Relaxed structures: GaVS2Se2

Shear strain was applied to GaVS2Se2 between [010] and [100]. The strain is the decrease of the right angle between them, in hundredths of a radian. Indices refer to the conventional cell of the ordered crystal (P2/m). Only the atoms relaxed in the strained cells.

GaVS2Se2 (P2/m), +1.8% shear strain between [010] and [100], spin-polarized, relaxed in PBE+D3(BJ) (VASP):
{"group": "P-1", "cell": {"a": 3.281, "b": 5.581, "c": 6.292, "alpha": 89.67, "beta": 89.99, "gamma": 88.97}, "sites": [["Ga", "1a", 0, 0, 0], ["S", "2i", 0.0069, 0.7629, 0.3382], ["Se", "2i", 0.4928, 0.2772, 0.1894], ["V", "1f", 0.5, 0, 0.5]]}

GaVS2Se2 (P2/m), +3.6% shear strain between [010] and [100], spin-polarized, relaxed in PBE+D3(BJ) (VASP):
{"group": "P-1", "cell": {"a": 3.282, "b": 5.582, "c": 6.292, "alpha": 89.67, "beta": 89.99, "gamma": 87.94}, "sites": [["Ga", "1a", 0, 0, 0], ["S", "2i", 0.0139, 0.763, 0.3381], ["Se", "2i", 0.4856, 0.2772, 0.1894], ["V", "1f", 0.5, 0, 0.5]]}

GaVS2Se2 (P2/m), +5.4% shear strain between [010] and [100], spin-polarized, relaxed in PBE+D3(BJ) (VASP):
{"group": "P-1", "cell": {"a": 3.282, "b": 5.583, "c": 6.292, "alpha": 89.67, "beta": 89.98, "gamma": 86.91}, "sites": [["Ga", "1a", 0, 0, 0], ["S", "2i", 0.0209, 0.7633, 0.3381], ["Se", "2i", 0.4781, 0.2773, 0.1892], ["V", "1f", 0.5, 0, 0.5]]}
